Orthorhombic Ni5TlF12 from first principles

The starting structure is that of LiCu5F12 (Cmmm), with Cu replaced by Ni, and Li replaced by Tl.

Method
VASP relaxed the atoms and the lattice in PBE+U, with PBE PAW potentials (F, Ni_pv, Tl_d), a 520 eV cutoff, Gaussian smearing of 0.05 eV, U = 6.2 eV on Ni d and 5×5×3 k-points along the computed cell's own vectors. r2SCAN was run once at that geometry, with no U, from the same starting spins. The spins are collinear and spin–orbit coupling is left out, so no moment has an orbital part. An atom's moment is the part within a sphere round it, so the atoms' moments needn't add up to the cell's. In a test, such moments on V to Ni lay typically 0.2 to 0.4 μB from measured ordered moments. In a test, a search of spin orders like the one below ended with antiparallel spins for three in four known antiferromagnets, and with parallel ones for seven in eight ferromagnets.

Computing times, on virtual CPUs of a shared Intel Xeon server
Method | k-points | Work | Runs | Total CPU time
PBE+U (VASP) | 5×5×3 | 1 cell of 18 atoms, relaxed | 14 | 5.3 h
r2SCAN (VASP) | 5×5×3 | 1 cell of 18 atoms, fixed geometry | 1 | 56 min
A total includes any relaxation, mostly from another method's geometry, and further runs for band edges, spin states, other properties or references, whose cells and meshes can differ.

In a metal, r2SCAN tends to overstate moments. The PBE+U formation energy is against the pure elements, each relaxed by the same method but with no U on Ni. It includes the fitted corrections of Wang et al. (2021) that the Materials Project uses: −0.462 eV for each F and −2.541 eV for each Ni. In a test on known compounds, such values lay typically 0.05 eV per atom from measured enthalpies, and over 0.18 in one case of ten. It doesn't show whether the crystal is stable against other compounds.

Structure
The crystal is orthorhombic, Cmmm (No. 65), with a = 6.808 Å, b = 6.892 Å, c = 9.707 Å. These and the sites are of the conventional cell, and the computed one has 18 atoms.

Element | Site | Position | Spin moment in PBE+U (μB) | Spin moment in r2SCAN (μB)
F | 4h | 0.1978, 0, 1/2 | −0.02 | −0.04
F | 8o | 0.2086, 0, 0.1970 | −0.03 | −0.03
F | 8n | 0, 0.3032, 0.3413 | 0.02 | 0.04
F | 4i | 0, 0.3319, 0 | 0.00 | 0.01
Ni | 4k | 0, 0, 0.3449 | −1.84 | −1.75
Ni | 4l | 0, 1/2, 0.1815 | 1.84 | 1.74
Ni | 2c | 0, 1/2, 1/2 | 1.84 | 1.76
Tl | 2a | 0, 0, 0 | −0.18 | −0.23

Results
Property | Method and value
Net spin moment of the 18-atom cell | PBE+U gives 1.56 μB, r2SCAN gives 1.46 μB
Formation energy | PBE+U gives −2.247 eV/atom
Volume | PBE+U gives 12.65 Å³ per atom

In PBE+U the state given has antiparallel spins that don't cancel, and no gap or one of under 0.1 eV. Its spins started with sizes of 1 μB on Ni. The crystal was first relaxed from a start with parallel spins, and two other patterns of signs were then tried at that geometry. The lower lay 15 meV per atom of Ni below the first state, so it was relaxed in its turn and is the one given. The first had parallel spins, with a net moment of 9.56 μB for this cell. An order that wasn't tried may lie lower. The relaxation kept the symmetry of the atoms and their starting spins. Any distortions of under 0.02 Å were then averaged out.